Relaxed structures: BiVO4

The amount of W in BiVO4 was varied, by putting it in place of one V atom in cells of 48 and 24 atoms. In each cell the atoms and the lattice relaxed.

BiVO4 (I41/amd), relaxed in PBEsol+U (VASP):
{"group": "I4_1/amd", "origin": 2, "cell": {"a": 7.32, "c": 6.445}, "sites": [["Bi", "4b", 0, 0.25, 0.375], ["O", "16h", 0, 0.0678, 0.7021], ["V", "4a", 0, 0.25, 0.875]]}

W substituting for V in BiVO4 (I41/amd), 12.5% W, spin-polarized, relaxed in r2SCAN (our DFT code):
{"group": "I-42m", "cell": {"a": 10.368, "c": 13.006}, "sites": [["Bi", "4c", 0, 0.5, 0], ["Bi", "4e", 0, 0, 0.2627], ["Bi", "8i", 0.2427, 0.2427, 0.6293], ["O", "8i", 0.0904, 0.0904, 0.5906], ["O", "8i", 0.0952, 0.0952, 0.084], ["O", "8i", 0.1581, 0.1581, 0.2949], ["O", "8i", 0.1613, 0.1613, 0.7928], ["O", "16j", 0.0878, 0.4074, 0.666], ["O", "16j", 0.1582, 0.339, 0.4615], ["V", "2b", 0, 0, 0.5], ["V", "4d", 0, 0.5, 0.25], ["V", "8i", 0.2487, 0.2487, 0.3779], ["W", "2a", 0, 0, 0]]}

W substituting for V in BiVO4 (I41/amd), 12.5% W, spin-polarized, relaxed in PBEsol (our DFT code):
{"group": "I-42m", "cell": {"a": 10.351, "c": 12.938}, "sites": [["Bi", "4c", 0, 0.5, 0], ["Bi", "4e", 0, 0, 0.2606], ["Bi", "8i", 0.2441, 0.2441, 0.6297], ["O", "8i", 0.0898, 0.0898, 0.5883], ["O", "8i", 0.095, 0.095, 0.0855], ["O", "8i", 0.159, 0.159, 0.2927], ["O", "8i", 0.1596, 0.1596, 0.792], ["O", "16j", 0.0884, 0.4076, 0.6655], ["O", "16j", 0.159, 0.3398, 0.4618], ["V", "2b", 0, 0, 0.5], ["V", "4d", 0, 0.5, 0.25], ["V", "8i", 0.2495, 0.2495, 0.3775], ["W", "2a", 0, 0, 0]]}

W substituting for V in BiVO4 (I41/amd), 25% W, spin-polarized, relaxed in r2SCAN (our DFT code):
{"group": "P-4m2", "cell": {"a": 7.319, "c": 6.609}, "sites": [["Bi", "1a", 0, 0, 0], ["Bi", "1c", 0.5, 0.5, 0.5], ["Bi", "2g", 0, 0.5, 0.7883], ["O", "4j", 0, 0.1854, 0.6734], ["O", "4j", 0, 0.3185, 0.0808], ["O", "4k", 0.1839, 0.5, 0.4201], ["O", "4k", 0.3187, 0.5, 0.8349], ["V", "1b", 0.5, 0.5, 0], ["V", "2g", 0, 0.5, 0.2625], ["W", "1d", 0, 0, 0.5]]}

W substituting for V in BiVO4 (I41/amd), 25% W, spin-polarized, relaxed in PBEsol (our DFT code) (doubtful):
{"group": "P-4m2", "cell": {"a": 7.307, "c": 6.558}, "sites": [["Bi", "1a", 0, 0, 0], ["Bi", "1c", 0.5, 0.5, 0.5], ["Bi", "2g", 0, 0.5, 0.7752], ["O", "4j", 0, 0.1853, 0.6778], ["O", "4j", 0, 0.3178, 0.0854], ["O", "4k", 0.1812, 0.5, 0.424], ["O", "4k", 0.3185, 0.5, 0.8322], ["V", "1b", 0.5, 0.5, 0], ["V", "2g", 0, 0.5, 0.2593], ["W", "1d", 0, 0, 0.5]]}

W substituting for V in BiVO4 (I41/amd), 25% W, spin-polarized, relaxed in PBEsol+U (VASP):
{"group": "P-4m2", "cell": {"a": 7.338, "c": 6.572}, "sites": [["Bi", "1a", 0, 0, 0], ["Bi", "1c", 0.5, 0.5, 0.5], ["Bi", "2g", 0, 0.5, 0.7803], ["O", "4j", 0, 0.1863, 0.6749], ["O", "4j", 0, 0.3167, 0.0773], ["O", "4k", 0.184, 0.5, 0.429], ["O", "4k", 0.3179, 0.5, 0.8307], ["V", "1b", 0.5, 0.5, 0], ["V", "2g", 0, 0.5, 0.2623], ["W", "1d", 0, 0, 0.5]]}
